Relaxed structures: Co2CuPtNi2Si6

In Co2CuPtNi2Si6, every Ni atom was replaced by Ti, Ru, Pd or Ir. Each began in the structure of Co2CuPtNi2Si6, and the atoms and the lattice relaxed within its symmetry.

Co2CuPtNi2Si6 (Pm), relaxed in r2SCAN (VASP):
{"group": "Pm", "cell": {"a": 6.534, "b": 3.744, "c": 6.845, "beta": 108.88}, "sites": [["Co", "1a", 0.493, 0, 0.47], ["Co", "1b", 0.9923, 0.5, 0.4799], ["Cu", "1a", 0.878, 0, 0.6435], ["Ni", "1a", 0.0043, 0, 0.0131], ["Ni", "1b", 0.5037, 0.5, 0.0155], ["Pt", "1b", 0.3816, 0.5, 0.6393], ["Si", "1a", 0.1233, 0, 0.3762], ["Si", "1a", 0.3757, 0, 0.1297], ["Si", "1a", 0.6245, 0, 0.8644], ["Si", "1b", 0.1173, 0.5, 0.8604], ["Si", "1b", 0.6302, 0.5, 0.3749], ["Si", "1b", 0.8761, 0.5, 0.1331]]}

Co2CuPtNi2Si6 (Pm), relaxed in PBEsol (VASP):
{"group": "Pm", "cell": {"a": 6.524, "b": 3.745, "c": 6.821, "beta": 108.89}, "sites": [["Co", "1a", 0.4934, 0, 0.4711], ["Co", "1b", 0.9923, 0.5, 0.4806], ["Cu", "1a", 0.8784, 0, 0.6426], ["Ni", "1a", 0.0044, 0, 0.0134], ["Ni", "1b", 0.5036, 0.5, 0.0159], ["Pt", "1b", 0.3818, 0.5, 0.639], ["Si", "1a", 0.1241, 0, 0.3791], ["Si", "1a", 0.3759, 0, 0.1295], ["Si", "1a", 0.6233, 0, 0.8611], ["Si", "1b", 0.1161, 0.5, 0.8575], ["Si", "1b", 0.6307, 0.5, 0.3775], ["Si", "1b", 0.8761, 0.5, 0.1328]]}

Co2CuPtTi2Si6 (Pm), relaxed in PBEsol (VASP) (doubtful: the cell's symmetry or starting geometry may have kept it from a lower structure):
{"group": "Pm", "cell": {"a": 6.154, "b": 3.622, "c": 8.122, "beta": 104.4}, "sites": [["Co", "1a", 0.5095, 0, 0.4803], ["Co", "1b", 0.9786, 0.5, 0.4821], ["Cu", "1a", 0.9, 0, 0.6533], ["Pt", "1b", 0.3781, 0.5, 0.6542], ["Si", "1a", 0.1282, 0, 0.3834], ["Si", "1a", 0.3958, 0, 0.194], ["Si", "1a", 0.609, 0, 0.7882], ["Si", "1b", 0.0834, 0.5, 0.8007], ["Si", "1b", 0.6124, 0.5, 0.3558], ["Si", "1b", 0.9038, 0.5, 0.1999], ["Ti", "1a", 0.9996, 0, 0.0074], ["Ti", "1b", 0.5016, 0.5, 0.0006]]}

Co2CuPtRu2Si6 (Pm), unstable to distortion according to a learned potential, relaxed in PBEsol (VASP):
{"group": "Pm", "cell": {"a": 6.31, "b": 3.792, "c": 7.243, "beta": 107.13}, "sites": [["Co", "1a", 0.5007, 0, 0.5052], ["Co", "1b", 0.9943, 0.5, 0.4535], ["Cu", "1a", 0.8915, 0, 0.6209], ["Pt", "1b", 0.3885, 0.5, 0.6496], ["Ru", "1a", 0.04, 0, 0.0022], ["Ru", "1b", 0.4494, 0.5, 0.0204], ["Si", "1a", 0.1183, 0, 0.3624], ["Si", "1a", 0.4156, 0, 0.195], ["Si", "1a", 0.6299, 0, 0.8817], ["Si", "1b", 0.077, 0.5, 0.7968], ["Si", "1b", 0.6304, 0.5, 0.3902], ["Si", "1b", 0.8645, 0.5, 0.1221]]}

Co2CuPtPd2Si6 (Pm), relaxed in PBEsol (VASP) (doubtful: the cells may differ in a second way, such as a distortion that only some of them made, so their differences needn't come from the stated change):
{"group": "Pm", "cell": {"a": 5.93, "b": 3.581, "c": 8.159, "beta": 102.94}, "sites": [["Co", "1a", 0.5252, 0, 0.4592], ["Co", "1b", 0.9305, 0.5, 0.4586], ["Cu", "1a", 0.9589, 0, 0.6764], ["Pd", "1a", 0.9436, 0, 0.9968], ["Pd", "1b", 0.553, 0.5, 0.0072], ["Pt", "1b", 0.3426, 0.5, 0.6626], ["Si", "1a", 0.1482, 0, 0.4457], ["Si", "1a", 0.3538, 0, 0.1511], ["Si", "1a", 0.6049, 0, 0.7579], ["Si", "1b", 0.127, 0.5, 0.8694], ["Si", "1b", 0.5765, 0.5, 0.3174], ["Si", "1b", 0.9358, 0.5, 0.1976]]}

Co2CuPtIr2Si6 (Pm), relaxed in PBEsol (VASP) (doubtful: the cells may differ in a second way, such as a distortion that only some of them made, so their differences needn't come from the stated change):
{"group": "Pm", "cell": {"a": 5.926, "b": 3.756, "c": 7.695, "beta": 103.42}, "sites": [["Co", "1a", 0.4447, 0, 0.4792], ["Co", "1b", 0.0036, 0.5, 0.4541], ["Cu", "1a", 0.8691, 0, 0.6361], ["Ir", "1a", 0.0459, 0, 0.9963], ["Ir", "1b", 0.458, 0.5, 0.0316], ["Pt", "1b", 0.4537, 0.5, 0.6837], ["Si", "1a", 0.077, 0, 0.3314], ["Si", "1a", 0.4199, 0, 0.2002], ["Si", "1a", 0.6309, 0, 0.8741], ["Si", "1b", 0.0972, 0.5, 0.7777], ["Si", "1b", 0.6217, 0.5, 0.4043], ["Si", "1b", 0.8782, 0.5, 0.1314]]}

Co2CuPtTi2Si6 (Pm), held on the lattice of Co2CuPtNi2Si6, relaxed in r2SCAN (VASP):
{"group": "Pm", "cell": {"a": 6.535, "b": 3.744, "c": 6.845, "beta": 108.9}, "sites": [["Co", "1a", 0.3217, 0, 0.37], ["Co", "1b", 0.9567, 0.5, 0.5333], ["Cu", "1a", 0.7333, 0, 0.5788], ["Pt", "1b", 0.4141, 0.5, 0.649], ["Si", "1a", 0.4149, 0, 0.0962], ["Si", "1a", 0.5869, 0, 0.8332], ["Si", "1a", 0.9513, 0, 0.3571], ["Si", "1b", 0.1323, 0.5, 0.2747], ["Si", "1b", 0.2059, 0.5, 0.8666], ["Si", "1b", 0.5655, 0.5, 0.3695], ["Ti", "1a", 0.004, 0, 0.9835], ["Ti", "1b", 0.7134, 0.5, 0.0882]]}

Co2CuPtTi2Si6 (Pm), held on the lattice of Co2CuPtNi2Si6, relaxed in PBEsol (VASP):
{"group": "Pm", "cell": {"a": 6.524, "b": 3.745, "c": 6.821, "beta": 108.89}, "sites": [["Co", "1a", 0.3228, 0, 0.3733], ["Co", "1b", 0.9579, 0.5, 0.5328], ["Cu", "1a", 0.7372, 0, 0.5808], ["Pt", "1b", 0.4089, 0.5, 0.6488], ["Si", "1a", 0.4163, 0, 0.0982], ["Si", "1a", 0.5849, 0, 0.8311], ["Si", "1a", 0.9486, 0, 0.3541], ["Si", "1b", 0.1334, 0.5, 0.2698], ["Si", "1b", 0.2035, 0.5, 0.8686], ["Si", "1b", 0.5695, 0.5, 0.3725], ["Ti", "1a", 0.003, 0, 0.9829], ["Ti", "1b", 0.7141, 0.5, 0.0871]]}
